Relaxed structures: CsBrF2

Biaxial strain was applied to CsBrF2 in the (010) plane. Positive strain is tensile. Indices refer to the conventional cell of the ordered crystal (Pnnm). The atoms and the rest of the lattice relaxed, so that the only stress is the imposed one.

CsBrF2 (Pnnm), relaxed in WC (SIESTA):
{"group": "Pnnm", "cell": {"a": 5.813, "b": 7.493, "c": 4.697}, "sites": [["Br", "2c", 0, 0.5, 0], ["Cs", "2a", 0, 0, 0], ["F", "4g", 0.2295, 0.8363, 0.5]]}

CsBrF2 (Pnnm), +0.5% biaxial strain in the (010) plane, relaxed in r2SCAN (our DFT code):
{"group": "Pnnm", "cell": {"a": 5.901, "b": 7.669, "c": 4.943}, "sites": [["Br", "2c", 0, 0.5, 0], ["Cs", "2a", 0, 0, 0], ["F", "4g", 0.2335, 0.8446, 0.5]]}

CsBrF2 (Pnnm), +0.5% biaxial strain in the (010) plane, relaxed in PBEsol (our DFT code):
{"group": "Pnnm", "cell": {"a": 5.933, "b": 7.613, "c": 4.868}, "sites": [["Br", "2c", 0, 0.5, 0], ["Cs", "2a", 0, 0, 0], ["F", "4g", 0.2345, 0.8444, 0.5]]}

CsBrF2 (Pnnm), +0.5% biaxial strain in the (010) plane, relaxed in WC (SIESTA):
{"group": "Pnnm", "cell": {"a": 5.844, "b": 7.454, "c": 4.72}, "sites": [["Br", "2c", 0, 0.5, 0], ["Cs", "2a", 0, 0, 0], ["F", "4g", 0.2288, 0.8375, 0.5]]}

CsBrF2 (Pnnm), +1% biaxial strain in the (010) plane, relaxed in r2SCAN (our DFT code):
{"group": "Pnnm", "cell": {"a": 5.93, "b": 7.64, "c": 4.967}, "sites": [["Br", "2c", 0, 0.5, 0], ["Cs", "2a", 0, 0, 0], ["F", "4g", 0.2331, 0.8457, 0.5]]}

CsBrF2 (Pnnm), +1% biaxial strain in the (010) plane, relaxed in PBEsol (our DFT code):
{"group": "Pnnm", "cell": {"a": 5.963, "b": 7.578, "c": 4.893}, "sites": [["Br", "2c", 0, 0.5, 0], ["Cs", "2a", 0, 0, 0], ["F", "4g", 0.2339, 0.8456, 0.5]]}

CsBrF2 (Pnnm), +1% biaxial strain in the (010) plane, relaxed in WC (SIESTA):
{"group": "Pnnm", "cell": {"a": 5.873, "b": 7.418, "c": 4.744}, "sites": [["Br", "2c", 0, 0.5, 0], ["Cs", "2a", 0, 0, 0], ["F", "4g", 0.2283, 0.8387, 0.5]]}

CsBrF2 (Pnnm), +1.5% biaxial strain in the (010) plane, relaxed in r2SCAN (our DFT code):
{"group": "Pnnm", "cell": {"a": 5.96, "b": 7.612, "c": 4.992}, "sites": [["Br", "2c", 0, 0.5, 0], ["Cs", "2a", 0, 0, 0], ["F", "4g", 0.2327, 0.8469, 0.5]]}

CsBrF2 (Pnnm), +1.5% biaxial strain in the (010) plane, relaxed in PBEsol (our DFT code):
{"group": "Pnnm", "cell": {"a": 5.992, "b": 7.544, "c": 4.917}, "sites": [["Br", "2c", 0, 0.5, 0], ["Cs", "2a", 0, 0, 0], ["F", "4g", 0.2335, 0.8468, 0.5]]}

CsBrF2 (Pnnm), +1.5% biaxial strain in the (010) plane, relaxed in WC (SIESTA):
{"group": "Pnnm", "cell": {"a": 5.902, "b": 7.385, "c": 4.767}, "sites": [["Br", "2c", 0, 0.5, 0], ["Cs", "2a", 0, 0, 0], ["F", "4g", 0.2278, 0.8397, 0.5]]}

CsBrF2 (Pnnm), +1.5% biaxial strain in the (010) plane, other dimensions held, relaxed in r2SCAN (our DFT code):
{"group": "Pnnm", "cell": {"a": 5.96, "b": 7.7, "c": 4.992}, "sites": [["Br", "2c", 0, 0.5, 0], ["Cs", "2a", 0, 0, 0], ["F", "4g", 0.2345, 0.8466, 0.5]]}

CsBrF2 (Pnnm), +1.5% biaxial strain in the (010) plane, other dimensions held, relaxed in PBEsol (our DFT code):
{"group": "Pnnm", "cell": {"a": 5.992, "b": 7.648, "c": 4.917}, "sites": [["Br", "2c", 0, 0.5, 0], ["Cs", "2a", 0, 0, 0], ["F", "4g", 0.2356, 0.8465, 0.5]]}

CsBrF2 (Pnnm), +1.5% biaxial strain in the (010) plane, other dimensions held, relaxed in WC (SIESTA):
{"group": "Pnnm", "cell": {"a": 5.902, "b": 7.492, "c": 4.767}, "sites": [["Br", "2c", 0, 0.5, 0], ["Cs", "2a", 0, 0, 0], ["F", "4g", 0.2301, 0.8396, 0.5]]}
